Lu3Sc3P2As3Sb (Cm)

This crystal was modelled from Sc6P2As3Sb (C2/m) by replacing 50% of the Sc by Y in an ordered pattern, then replacing Y by Lu.

We optimised the atoms and lattice with plane-wave PBEsol in our DFT code, keeping the symmetry. We then ran r2SCAN (VASP) on the result. For comparison we relaxed it with the hybrid HSE06 (our DFT code) and the machine-learned potential PET-MAD-S 1.6.

Computing times, on virtual CPUs of a shared AMD EPYC server
Method | k-points | One run
PBEsol (our DFT code) | 8×4×8 | 3.1 min on 1 CPU
r2SCAN (VASP) | 8×4×8 | not given
OFR2 (VASP) | 8×4×8 | not given
HSE12s (our DFT code) | 8×4×8 | 2 min on 16 CPUs
HSE06 (our DFT code) | 8×4×8 | 1.8 min on 16 CPUs
PET-MAD-S 1.6 | n/a | under 1 s on 1 CPU
One run is the wall time to compute the 12-atom cell from scratch, at fixed geometry with those k-points, plus any analysis of its bands, orbitals and charges, which differs between methods.

The formation energy's elemental references include orthorhombic P. HSE06 tends to make a metal's bands too wide and its moments too large, so a GGA is often nearer to measurement. The density of states is a broadened average over interpolated bands, and can be 20% or more from the value at the Fermi level itself.

The crystal is monoclinic (Cm). Its primitive cell in extended XYZ format, in Å:
12
Lattice="0 3.8972 0 -1.7548 0 7.653 8.4985 -1.9486 -0.0111" pbc="T T T"
P 4.469 0 5.078
P 2.263 1.949 2.571
Sc 1.871 0 4.437
Sc 2.785 0 0.724
Sc 7.14 0 5.594
Lu 4.883 1.949 3.218
Lu 3.948 1.949 6.925
Lu -0.397 1.949 2.035
As -0.845 0 3.882
As 5.382 0 1.27
As 1.284 1.949 6.354
Sb -1.697 0 7.601

Formation energy (eV/atom): PBEsol gives −1.378, HSE06 gives −1.556, PET-MAD-S 1.6 gives −1.584
Volume per atom (Å³): PBEsol gives 21.12, HSE06 gives 22.01, PET-MAD-S 1.6 gives 21.81
Bulk modulus (GPa): PET-MAD-S 1.6 gives 85
Density of states within 0.4 eV of E_F (states/eV per atom): PBEsol gives 0.16, HSE06 gives 0.09, r2SCAN gives 0.12

It has no band gap in PBEsol. It has none in HSE12s or HSE06 either.

At 0 K, PET-MAD-S 1.6 finds no imaginary vibration in a supercell of 24 atoms.